Relaxed structures: Sc3In2Al3N8

One point defect at a time was put into Sc3In2Al3N8: N vacancy (next to 3 Al and 1 In); In vacancy (site 1 of 2); In vacancy (site 2 of 2). The perfect cell has 48 atoms. Its lattice was held, and the atoms relaxed.

Sc3In2Al3N8 (P3m1), relaxed in r2SCAN:
{"group": "P3m1", "cell": {"a": 3.365, "c": 21.474}, "sites": [["Al", "1b", "1/3", "2/3", 0.136], ["Al", "1b", "1/3", "2/3", 0.6163], ["Al", "1c", "2/3", "1/3", 0.2465], ["In", "1c", "2/3", "1/3", 0.0117], ["In", "1c", "2/3", "1/3", 0.7422], ["N", "1b", "1/3", "2/3", 0.0485], ["N", "1b", "1/3", "2/3", 0.2707], ["N", "1b", "1/3", "2/3", 0.5294], ["N", "1b", "1/3", "2/3", 0.7803], ["N", "1c", "2/3", "1/3", 0.1591], ["N", "1c", "2/3", "1/3", 0.4016], ["N", "1c", "2/3", "1/3", 0.6393], ["N", "1c", "2/3", "1/3", 0.9102], ["Sc", "1b", "1/3", "2/3", 0.3697], ["Sc", "1b", "1/3", "2/3", 0.8787], ["Sc", "1c", "2/3", "1/3", 0.4998]]}

Sc3In2Al3N8 (P3m1), relaxed in PBEsol:
{"group": "P3m1", "cell": {"a": 3.361, "c": 21.35}, "sites": [["Al", "1b", "1/3", "2/3", 0.1367], ["Al", "1b", "1/3", "2/3", 0.616], ["Al", "1c", "2/3", "1/3", 0.2477], ["In", "1c", "2/3", "1/3", 0.0114], ["In", "1c", "2/3", "1/3", 0.7421], ["N", "1b", "1/3", "2/3", 0.0483], ["N", "1b", "1/3", "2/3", 0.2714], ["N", "1b", "1/3", "2/3", 0.5284], ["N", "1b", "1/3", "2/3", 0.7801], ["N", "1c", "2/3", "1/3", 0.1595], ["N", "1c", "2/3", "1/3", 0.4015], ["N", "1c", "2/3", "1/3", 0.6388], ["N", "1c", "2/3", "1/3", 0.9095], ["Sc", "1b", "1/3", "2/3", 0.3703], ["Sc", "1b", "1/3", "2/3", 0.8787], ["Sc", "1c", "2/3", "1/3", 0.4995]]}

Sc3In2Al3N8 (P3m1), relaxed in r2SCAN+rVV10:
{"group": "P3m1", "cell": {"a": 3.359, "c": 21.428}, "sites": [["Al", "1b", "1/3", "2/3", 0.136], ["Al", "1b", "1/3", "2/3", 0.6164], ["Al", "1c", "2/3", "1/3", 0.2466], ["In", "1c", "2/3", "1/3", 0.0116], ["In", "1c", "2/3", "1/3", 0.7422], ["N", "1b", "1/3", "2/3", 0.0485], ["N", "1b", "1/3", "2/3", 0.2707], ["N", "1b", "1/3", "2/3", 0.5295], ["N", "1b", "1/3", "2/3", 0.7803], ["N", "1c", "2/3", "1/3", 0.1591], ["N", "1c", "2/3", "1/3", 0.4017], ["N", "1c", "2/3", "1/3", 0.6393], ["N", "1c", "2/3", "1/3", 0.9101], ["Sc", "1b", "1/3", "2/3", 0.3697], ["Sc", "1b", "1/3", "2/3", 0.8787], ["Sc", "1c", "2/3", "1/3", 0.4998]]}

A neutral N vacancy (next to 3 Al and 1 In) in Sc3In2Al3N8 (P3m1), 48-atom cell, spin-polarized, relaxed in r2SCAN:
{"group": "P31m", "cell": {"a": 5.828, "c": 21.474}, "sites": [["Al", "1a", 0, 0, 0.7536], ["Al", "2b", "1/3", "2/3", 0.7534], ["Al", "3c", 0, 0.3344, 0.8651], ["Al", "3c", 0, 0.3686, 0.3807], ["In", "1a", 0, 0, 0.2768], ["In", "1a", 0, 0, 0.9886], ["In", "2b", "1/3", "2/3", 0.2533], ["In", "2b", "1/3", "2/3", 0.9911], ["N", "1a", 0, 0, 0.0891], ["N", "1a", 0, 0, 0.5966], ["N", "1a", 0, 0, 0.841], ["N", "2b", "1/3", "2/3", 0.0927], ["N", "2b", "1/3", "2/3", 0.3587], ["N", "2b", "1/3", "2/3", 0.596], ["N", "2b", "1/3", "2/3", 0.8407], ["N", "3c", 0, 0.3157, 0.2222], ["N", "3c", 0, 0.3309, 0.4669], ["N", "3c", 0, 0.3333, 0.7281], ["N", "3c", 0, 0.3354, 0.9523], ["Sc", "1a", 0, 0, 0.4988], ["Sc", "2b", "1/3", "2/3", 0.4983], ["Sc", "3c", 0, 0.3282, 0.1239], ["Sc", "3c", 0, 0.3335, 0.6294]]}

A neutral N vacancy (next to 3 Al and 1 In) in Sc3In2Al3N8 (P3m1), 48-atom cell, spin-polarized, relaxed in PBEsol:
{"group": "P31m", "cell": {"a": 5.822, "c": 21.35}, "sites": [["Al", "1a", 0, 0, 0.7525], ["Al", "2b", "1/3", "2/3", 0.7524], ["Al", "3c", 0, 0.3344, 0.8646], ["Al", "3c", 0, 0.3664, 0.3808], ["In", "1a", 0, 0, 0.277], ["In", "1a", 0, 0, 0.9889], ["In", "2b", "1/3", "2/3", 0.2533], ["In", "2b", "1/3", "2/3", 0.9914], ["N", "1a", 0, 0, 0.0898], ["N", "1a", 0, 0, 0.597], ["N", "1a", 0, 0, 0.8408], ["N", "2b", "1/3", "2/3", 0.0935], ["N", "2b", "1/3", "2/3", 0.3588], ["N", "2b", "1/3", "2/3", 0.5959], ["N", "2b", "1/3", "2/3", 0.8404], ["N", "3c", 0, 0.3147, 0.2224], ["N", "3c", 0, 0.3302, 0.4678], ["N", "3c", 0, 0.3334, 0.7274], ["N", "3c", 0, 0.3355, 0.9527], ["Sc", "1a", 0, 0, 0.4994], ["Sc", "2b", "1/3", "2/3", 0.4982], ["Sc", "3c", 0, 0.3282, 0.124], ["Sc", "3c", 0, 0.3339, 0.6288]]}

A neutral N vacancy (next to 3 Al and 1 In) in Sc3In2Al3N8 (P3m1), 48-atom cell, spin-polarized, relaxed in r2SCAN+rVV10:
{"group": "P31m", "cell": {"a": 5.818, "c": 21.428}, "sites": [["Al", "1a", 0, 0, 0.7535], ["Al", "2b", "1/3", "2/3", 0.7533], ["Al", "3c", 0, 0.3345, 0.8652], ["Al", "3c", 0, 0.3678, 0.3804], ["In", "1a", 0, 0, 0.2772], ["In", "1a", 0, 0, 0.9887], ["In", "2b", "1/3", "2/3", 0.2532], ["In", "2b", "1/3", "2/3", 0.9913], ["N", "1a", 0, 0, 0.0892], ["N", "1a", 0, 0, 0.5966], ["N", "1a", 0, 0, 0.8411], ["N", "2b", "1/3", "2/3", 0.093], ["N", "2b", "1/3", "2/3", 0.3585], ["N", "2b", "1/3", "2/3", 0.5958], ["N", "2b", "1/3", "2/3", 0.8407], ["N", "3c", 0, 0.3148, 0.2223], ["N", "3c", 0, 0.3307, 0.4668], ["N", "3c", 0, 0.3334, 0.7281], ["N", "3c", 0, 0.3356, 0.9525], ["Sc", "1a", 0, 0, 0.4988], ["Sc", "2b", "1/3", "2/3", 0.4981], ["Sc", "3c", 0, 0.328, 0.124], ["Sc", "3c", 0, 0.3337, 0.6293]]}

A neutral In vacancy (site 1 of 2) in Sc3In2Al3N8 (P3m1), 48-atom cell, spin-polarized, relaxed in r2SCAN:
{"group": "P31m", "cell": {"a": 5.828, "c": 21.474}, "sites": [["Al", "1a", 0, 0, 0.753], ["Al", "2b", "1/3", "2/3", 0.7526], ["Al", "3c", 0, 0.3286, 0.3855], ["Al", "3c", 0, 0.3339, 0.8623], ["In", "1a", 0, 0, 0.9853], ["In", "2b", "1/3", "2/3", 0.2629], ["In", "2b", "1/3", "2/3", 0.9865], ["N", "1a", 0, 0, 0.087], ["N", "1a", 0, 0, 0.3698], ["N", "1a", 0, 0, 0.5982], ["N", "1a", 0, 0, 0.8404], ["N", "2b", "1/3", "2/3", 0.0881], ["N", "2b", "1/3", "2/3", 0.3631], ["N", "2b", "1/3", "2/3", 0.5998], ["N", "2b", "1/3", "2/3", 0.84], ["N", "3c", 0, 0.3328, 0.7295], ["N", "3c", 0, 0.3343, 0.95], ["N", "3c", 0, 0.3364, 0.4726], ["N", "3c", 0, 0.356, 0.2173], ["Sc", "1a", 0, 0, 0.4993], ["Sc", "2b", "1/3", "2/3", 0.5018], ["Sc", "3c", 0, 0.3311, 0.1189], ["Sc", "3c", 0, 0.3322, 0.6303]]}

A neutral In vacancy (site 1 of 2) in Sc3In2Al3N8 (P3m1), 48-atom cell, spin-polarized, relaxed in PBEsol:
{"group": "P31m", "cell": {"a": 5.822, "c": 21.35}, "sites": [["Al", "1a", 0, 0, 0.7515], ["Al", "2b", "1/3", "2/3", 0.751], ["Al", "3c", 0, 0.3297, 0.3856], ["Al", "3c", 0, 0.334, 0.8611], ["In", "1a", 0, 0, 0.9864], ["In", "2b", "1/3", "2/3", 0.2623], ["In", "2b", "1/3", "2/3", 0.9878], ["N", "1a", 0, 0, 0.0873], ["N", "1a", 0, 0, 0.3719], ["N", "1a", 0, 0, 0.598], ["N", "1a", 0, 0, 0.8398], ["N", "2b", "1/3", "2/3", 0.0889], ["N", "2b", "1/3", "2/3", 0.3636], ["N", "2b", "1/3", "2/3", 0.6], ["N", "2b", "1/3", "2/3", 0.8394], ["N", "3c", 0, 0.3327, 0.7286], ["N", "3c", 0, 0.3345, 0.9499], ["N", "3c", 0, 0.3369, 0.4737], ["N", "3c", 0, 0.3552, 0.2177], ["Sc", "1a", 0, 0, 0.4987], ["Sc", "2b", "1/3", "2/3", 0.5018], ["Sc", "3c", 0, 0.331, 0.1205], ["Sc", "3c", 0, 0.3319, 0.6293]]}

A neutral In vacancy (site 1 of 2) in Sc3In2Al3N8 (P3m1), 48-atom cell, spin-polarized, relaxed in r2SCAN+rVV10:
{"group": "P31m", "cell": {"a": 5.818, "c": 21.428}, "sites": [["Al", "1a", 0, 0, 0.7529], ["Al", "2b", "1/3", "2/3", 0.7525], ["Al", "3c", 0, 0.329, 0.3849], ["Al", "3c", 0, 0.3342, 0.8624], ["In", "1a", 0, 0, 0.9854], ["In", "2b", "1/3", "2/3", 0.2625], ["In", "2b", "1/3", "2/3", 0.9872], ["N", "1a", 0, 0, 0.0868], ["N", "1a", 0, 0, 0.369], ["N", "1a", 0, 0, 0.5982], ["N", "1a", 0, 0, 0.8405], ["N", "2b", "1/3", "2/3", 0.0887], ["N", "2b", "1/3", "2/3", 0.3629], ["N", "2b", "1/3", "2/3", 0.5995], ["N", "2b", "1/3", "2/3", 0.8401], ["N", "3c", 0, 0.3328, 0.7294], ["N", "3c", 0, 0.3347, 0.9502], ["N", "3c", 0, 0.3358, 0.4722], ["N", "3c", 0, 0.3511, 0.2179], ["Sc", "1a", 0, 0, 0.4994], ["Sc", "2b", "1/3", "2/3", 0.5014], ["Sc", "3c", 0, 0.3303, 0.1195], ["Sc", "3c", 0, 0.3324, 0.6302]]}

A neutral In vacancy (site 2 of 2) in Sc3In2Al3N8 (P3m1), 48-atom cell, spin-polarized, relaxed in r2SCAN:
{"group": "P31m", "cell": {"a": 5.828, "c": 21.474}, "sites": [["Al", "1a", 0, 0, 0.7509], ["Al", "2b", "1/3", "2/3", 0.7506], ["Al", "3c", 0, 0.3318, 0.8597], ["Al", "3c", 0, 0.3323, 0.3845], ["In", "1a", 0, 0, 0.2573], ["In", "2b", "1/3", "2/3", 0.2601], ["In", "2b", "1/3", "2/3", 0.9935], ["N", "1a", 0, 0, 0.0996], ["N", "1a", 0, 0, 0.3623], ["N", "1a", 0, 0, 0.5981], ["N", "1a", 0, 0, 0.8392], ["N", "2b", "1/3", "2/3", 0.091], ["N", "2b", "1/3", "2/3", 0.3633], ["N", "2b", "1/3", "2/3", 0.598], ["N", "2b", "1/3", "2/3", 0.8378], ["N", "3c", 0, 0.3324, 0.7281], ["N", "3c", 0, 0.333, 0.4716], ["N", "3c", 0, 0.3365, 0.2227], ["N", "3c", 0, 0.357, 0.9472], ["Sc", "1a", 0, 0, 0.4996], ["Sc", "2b", "1/3", "2/3", 0.4993], ["Sc", "3c", 0, 0.3297, 0.1234], ["Sc", "3c", 0, 0.3333, 0.6285]]}

A neutral In vacancy (site 2 of 2) in Sc3In2Al3N8 (P3m1), 48-atom cell, spin-polarized, relaxed in PBEsol:
{"group": "P31m", "cell": {"a": 5.822, "c": 21.35}, "sites": [["Al", "1a", 0, 0, 0.75], ["Al", "2b", "1/3", "2/3", 0.7499], ["Al", "3c", 0, 0.3317, 0.8602], ["Al", "3c", 0, 0.3322, 0.3846], ["In", "1a", 0, 0, 0.2569], ["In", "2b", "1/3", "2/3", 0.2601], ["In", "2b", "1/3", "2/3", 0.9927], ["N", "1a", 0, 0, 0.1008], ["N", "1a", 0, 0, 0.3622], ["N", "1a", 0, 0, 0.5984], ["N", "1a", 0, 0, 0.8389], ["N", "2b", "1/3", "2/3", 0.0913], ["N", "2b", "1/3", "2/3", 0.3635], ["N", "2b", "1/3", "2/3", 0.5981], ["N", "2b", "1/3", "2/3", 0.8379], ["N", "3c", 0, 0.3327, 0.7274], ["N", "3c", 0, 0.3328, 0.4724], ["N", "3c", 0, 0.3369, 0.2223], ["N", "3c", 0, 0.3561, 0.948], ["Sc", "1a", 0, 0, 0.5], ["Sc", "2b", "1/3", "2/3", 0.4996], ["Sc", "3c", 0, 0.3321, 0.1231], ["Sc", "3c", 0, 0.3334, 0.628]]}

A neutral In vacancy (site 2 of 2) in Sc3In2Al3N8 (P3m1), 48-atom cell, spin-polarized, relaxed in r2SCAN+rVV10:
{"group": "P31m", "cell": {"a": 5.818, "c": 21.428}, "sites": [["Al", "1a", 0, 0, 0.7508], ["Al", "2b", "1/3", "2/3", 0.7507], ["Al", "3c", 0, 0.3314, 0.8599], ["Al", "3c", 0, 0.3324, 0.3843], ["In", "1a", 0, 0, 0.2575], ["In", "2b", "1/3", "2/3", 0.2598], ["In", "2b", "1/3", "2/3", 0.9936], ["N", "1a", 0, 0, 0.0984], ["N", "1a", 0, 0, 0.3623], ["N", "1a", 0, 0, 0.5982], ["N", "1a", 0, 0, 0.8393], ["N", "2b", "1/3", "2/3", 0.0912], ["N", "2b", "1/3", "2/3", 0.3632], ["N", "2b", "1/3", "2/3", 0.5981], ["N", "2b", "1/3", "2/3", 0.8382], ["N", "3c", 0, 0.3325, 0.7282], ["N", "3c", 0, 0.333, 0.4716], ["N", "3c", 0, 0.3361, 0.2224], ["N", "3c", 0, 0.355, 0.9476], ["Sc", "1a", 0, 0, 0.4996], ["Sc", "2b", "1/3", "2/3", 0.4993], ["Sc", "3c", 0, 0.3294, 0.1232], ["Sc", "3c", 0, 0.3333, 0.6285]]}
